Relaxed structures: BaZrO3

In BaZrO3, a fraction x of the Zr atoms was replaced by Ta. Every composition used one cell of 10 atoms with 2 of these sites, and the atoms and the lattice relaxed.

BaTaO3 (Pm-3m), relaxed in PBEsol:
{"group": "Pm-3m", "cell": {"a": 4.07}, "sites": [["Ba", "1a", 0, 0, 0], ["O", "3c", 0, 0.5, 0.5], ["Ta", "1b", 0.5, 0.5, 0.5]]}
